Relaxed structures: Al2AsSb

Biaxial strain was applied to Al2AsSb in the (0001) plane. Positive strain is tensile. Indices refer to the conventional cell of the ordered crystal (P3m1). The atoms and the rest of the lattice relaxed, so that the only stress is the imposed one.

Al2AsSb (P3m1), -3% biaxial strain in the (0001) plane, relaxed in PBEsol (VASP):
{"group": "P3m1", "cell": {"a": 4.051, "c": 6.996}, "sites": [["Al", "1a", 0, 0, 0.5216], ["Al", "1c", "2/3", "1/3", 0.9874], ["As", "1a", 0, 0, 0.8737], ["Sb", "1c", "2/3", "1/3", 0.3671]]}

Al2AsSb (P3m1), -3% biaxial strain in the (0001) plane, other dimensions held, relaxed in PBEsol (VASP):
{"group": "P3m1", "cell": {"a": 4.051, "c": 6.889}, "sites": [["Al", "1a", 0, 0, 0.5209], ["Al", "1c", "2/3", "1/3", 0.986], ["As", "1a", 0, 0, 0.8752], ["Sb", "1c", "2/3", "1/3", 0.3677]]}
